Relaxed structures: Mn3Fe3Pt2Ni2

Hydrostatic pressure was applied to Mn3Fe3Pt2Ni2. The atoms and the lattice relaxed at each pressure.

Mn3Fe3Pt2Ni2 (P4mm), spin-polarized, relaxed in PBEsol:
{"group": "P4mm", "cell": {"a": 2.718, "c": 16.549}, "sites": [["Fe", "1a", 0, 0, 0.6911], ["Fe", "1a", 0, 0, 0.9115], ["Fe", "1b", 0.5, 0.5, 0.9999], ["Mn", "1a", 0, 0, 0.0862], ["Mn", "1a", 0, 0, 0.3097], ["Mn", "1a", 0, 0, 0.5015], ["Ni", "1b", 0.5, 0.5, 0.4083], ["Ni", "1b", 0.5, 0.5, 0.5948], ["Pt", "1b", 0.5, 0.5, 0.1942], ["Pt", "1b", 0.5, 0.5, 0.8028]]}

Mn3Fe3Pt2Ni2 (P4mm), at 1.5 GPa, spin-polarized, relaxed in PBEsol:
{"group": "P4mm", "cell": {"a": 2.71, "c": 16.521}, "sites": [["Fe", "1a", 0, 0, 0.691], ["Fe", "1a", 0, 0, 0.9115], ["Fe", "1b", 0.5, 0.5, 0.0001], ["Mn", "1a", 0, 0, 0.0861], ["Mn", "1a", 0, 0, 0.3098], ["Mn", "1a", 0, 0, 0.5015], ["Ni", "1b", 0.5, 0.5, 0.4082], ["Ni", "1b", 0.5, 0.5, 0.5948], ["Pt", "1b", 0.5, 0.5, 0.1943], ["Pt", "1b", 0.5, 0.5, 0.8027]]}

Mn3Fe3Pt2Ni2 (P4mm), at 3 GPa, spin-polarized, relaxed in PBEsol:
{"group": "P4mm", "cell": {"a": 2.702, "c": 16.495}, "sites": [["Fe", "1a", 0, 0, 0.6909], ["Fe", "1a", 0, 0, 0.9115], ["Fe", "1b", 0.5, 0.5, 0.0004], ["Mn", "1a", 0, 0, 0.0861], ["Mn", "1a", 0, 0, 0.3098], ["Mn", "1a", 0, 0, 0.5015], ["Ni", "1b", 0.5, 0.5, 0.4081], ["Ni", "1b", 0.5, 0.5, 0.5947], ["Pt", "1b", 0.5, 0.5, 0.1944], ["Pt", "1b", 0.5, 0.5, 0.8026]]}

Mn3Fe3Pt2Ni2 (P4mm), at 6 GPa, spin-polarized, relaxed in PBEsol:
{"group": "P4mm", "cell": {"a": 2.687, "c": 16.451}, "sites": [["Fe", "1a", 0, 0, 0.6906], ["Fe", "1a", 0, 0, 0.9115], ["Fe", "1b", 0.5, 0.5, 0.0009], ["Mn", "1a", 0, 0, 0.0861], ["Mn", "1a", 0, 0, 0.31], ["Mn", "1a", 0, 0, 0.5014], ["Ni", "1b", 0.5, 0.5, 0.4079], ["Ni", "1b", 0.5, 0.5, 0.5946], ["Pt", "1b", 0.5, 0.5, 0.1949], ["Pt", "1b", 0.5, 0.5, 0.8023]]}
